Monoclinic Ir2Sb2TeS from first principles

Ir2Sb2TeS was modelled from IrSbTe (P213) by replacing 50% of the Te by S in an ordered pattern.

Method
The geometry is from HSE06 (VASP, 450 eV cutoff) under symmetry constraints. Values from r2SCAN (VASP) and the machine-learned potential MACE-MPA-0+D3(BJ) follow a separate relaxation.

Computing times, on virtual CPUs of a shared AMD EPYC server
Method | k-points | One run
HSE06 (VASP) | 3×3×3 | 17 min on 16 CPUs
r2SCAN (VASP) | 4×4×4 | 5 min on 2 CPUs
MS2 (VASP) | 4×4×4 | 4.7 min on 2 CPUs
TASK (VASP) | 4×4×4 | 2.3 min on 2 CPUs
HSEsol (VASP) | 2×2×2 | 6 min on 6 CPUs
MACE-MPA-0+D3(BJ) | n/a | under 1 s on 1 CPU
One run is the wall time to compute the 12-atom cell from scratch, at fixed geometry with those k-points, plus any analysis of its bands, orbitals and charges, which differs between methods. Semilocal runs correct the energies, forces and stresses of HSE06 (VASP) for a coarse k-mesh, and a single run's time leaves them out.

Spin-orbit coupling is left out of the properties listed below, though the crystal holds Ir, Sb and Te. The formation energy's elemental references include the S8 molecule. The HSE06 k-mesh is coarse, which can put its gap about 0.05 eV off.

Structure
Monoclinic, P21 (No. 4), with a = 6.232 Å, b = 6.241 Å, c = 6.243 Å, β = 91.4°
Sb 2a (0.369, 0.129, 0.617), 2a (0.120, 0.879, 0.135)
Te 2a (0.377, 0.378, 0.125)
S 2a (0.882, 0.117, 0.368)
Ir 2a (0.001, 0.494, 0.261), 2a (0.510, 0.003, 0.253)

Stability
At 0 K, MACE-MPA-0+D3(BJ) finds no imaginary vibration at the zone centre. Its HSE06 energy of mixing from IrSbTe and IrSbS in the P213 structure is +70 meV/atom.

Properties
Band gap (eV): HSE06 gives 1.48, r2SCAN gives 0.99
Formation energy (eV/atom): HSE06 gives −0.590, r2SCAN gives −0.485, MACE-MPA-0+D3(BJ) gives −0.481
Volume per atom (Å³): HSE06 gives 20.23, r2SCAN gives 20.66, MACE-MPA-0+D3(BJ) gives 20.26
Bulk modulus (GPa): MACE-MPA-0+D3(BJ) gives 153
Harmonic-mean electron mass (m_e): HSE06 gives 0.478, r2SCAN gives 0.467
Harmonic-mean hole mass (m_e): HSE06 gives 0.30, r2SCAN gives 0.35

In HSE06 the gap is indirect.